Crystal record: IrCo3Te8 (C2/m)

The starting structure is a calculated one from the Alexandria database (agm006023834).

Method
Structure relaxed by r2SCAN+rVV10 in our DFT code. Also run on that structure: the hybrid HSE06 (our DFT code) and MS-PBEl (VASP). Relaxed separately: rVV10 (our DFT code).

Computing times, on virtual CPUs of a shared AMD EPYC server
Method | k-points | One run
r2SCAN+rVV10 (our DFT code) | 5×5×4 | 60 s on 2 CPUs
r2SCAN+rVV10 (VASP) | 5×5×4 | not given
rVV10 (our DFT code) | 5×5×4 | 68 s on 1 CPU
r2SCAN (our DFT code) | 5×5×4 | 2 min on 2 CPUs
MS-PBEl (VASP) | 5×5×4 | not given
HSE06 (our DFT code) | 5×5×4 | 87 s on 8 CPUs
HISS (our DFT code) | 5×5×4 | 69 s on 8 CPUs
PBEsol+DMFT (w2dynamics) | 6×6×6 | not given
One run is the wall time to compute the 12-atom cell from scratch, at fixed geometry with those k-points, plus any analysis of its bands, orbitals and charges, which differs between methods. DMFT's k-points and times are for primitive cells, which can have fewer atoms, and one run covers its bands and all the iterations of its loop.

The properties listed below are for a state with no moment on Co. HSE06 tends to make a metal's bands too wide and its moments too large, so a GGA is often nearer to measurement. MS-PBEl is a meta-GGA “made simple”, meant for molecules on metals. The density of states is a broadened average over interpolated bands, and can be 20% or more from the value at the Fermi level itself.

Structure
The crystal is monoclinic (C2/m). Its primitive cell in extended XYZ format, in Å:
12
Lattice="5.5066 -3.8002 -0.0095 5.5066 3.8002 -0.0095 -5.493 0 6.6001" pbc="T T T"
Co 0 0 0
Co 0.007 1.9 3.295
Co 0.007 -1.9 3.295
Te -1.294 0 2.194
Te 6.814 0 4.387
Te 1.341 0 4.323
Te 4.179 0 2.258
Te 6.859 -1.959 1.122
Te -1.339 1.959 5.459
Te -1.339 -1.959 5.459
Te 6.859 1.959 1.122
Ir 5.507 0 -0.009

Properties
Property | Method and value
Formation energy (eV/atom) | r2SCAN+rVV10 gives −0.200, rVV10 gives −0.153
Volume per atom (Å³) | r2SCAN+rVV10 gives 22.99, rVV10 gives 24.35
Bulk modulus (GPa) | rVV10 gives 53
Density of states within 0.4 eV of E_F (states/eV per atom) | r2SCAN+rVV10 gives 0.52, HSE06 gives 0.36, rVV10 gives 0.68, MS-PBEl gives 0.47
Shear modulus (GPa) | rVV10 gives 23
Highest phonon at Γ (cm⁻¹) | rVV10 gives 213

It has no band gap in r2SCAN+rVV10, and the states at the Fermi level are mainly Te p and Co d. It has none in HSE06 or HISS either. Dynamical mean-field theory (PBEsol+DMFT in w2dynamics; U = 7.3 eV and J = 0.88 eV on Co d; a static U of 2 eV on Te p) describes the paramagnet at 600 K. Such results depend on U and J, and some true Mott insulators stay metals. The paramagnet is a Fermi liquid. It has a mass enhancement of 1.1 and no large unscreened d moment.

Stability
At 0 K, rVV10 finds no imaginary vibration at the zone centre.